Computed properties of NbW3Si8 (Cmmm)

The starting structure is that of WSi2 (I4/mmm), with 1/4 of the W replaced by Nb in one ordered arrangement.

Method
VASP relaxed the cell in PBEsol, with PBE PAW potentials (Si, Nb_sv, W_sv), a 450 eV cutoff, Gaussian smearing of 0.1 eV. A copy was also relaxed with the machine-learned potential MACE-MPA-0.

Computing times, on virtual CPUs of a shared server
Method | k-points | One run
PBEsol (VASP) | 8×8×3 | 3.5 min on 1 CPU
r2SCAN (VASP) | 8×8×3 | 4.3 min on 2 CPUs
MACE-MPA-0 | n/a | under 1 s on 1 CPU
One run is the wall time to compute the 12-atom cell from scratch, at fixed geometry with those k-points, plus any analysis of its bands, orbitals and charges, which differs between methods.

The density of states is a broadened average over interpolated bands, and can be 20% or more from the value at the Fermi level itself. The k-mesh alone can make changes of about 3% in the density of states, so its trend here is hardly resolved.

Structure
The crystal is orthorhombic (Cmmm). Its primitive cell in extended XYZ format, in Å:
12
Lattice="-3.9517 2.2746 0 3.9517 2.2746 0 0 0 -9.0891" pbc="T T T"
Si 1.316 2.275 0
Si -1.316 2.275 0
Si -2.638 2.275 -2.267
Si 2.638 2.275 -2.267
Si 1.316 2.275 -4.545
Si -1.316 2.275 -4.545
Si -2.638 2.275 -6.822
Si 2.638 2.275 -6.822
Nb 0 0 -4.545
W 0 0 0
W 0 2.275 -2.247
W 0 2.275 -6.842

Properties
Formation energy (eV/atom): PBEsol gives −0.480, MACE-MPA-0 gives −0.399
Volume per atom (Å³): PBEsol gives 13.62, MACE-MPA-0 gives 13.68
Bulk modulus (GPa): MACE-MPA-0 gives 285
Density of states within 0.4 eV of E_F (states/eV per atom): PBEsol gives 0.24

It has no band gap in PBEsol, and the states at the Fermi level are mainly W d and Nb d.

Stability
At 0 K, MACE-MPA-0 finds no imaginary vibration in a supercell of 48 atoms.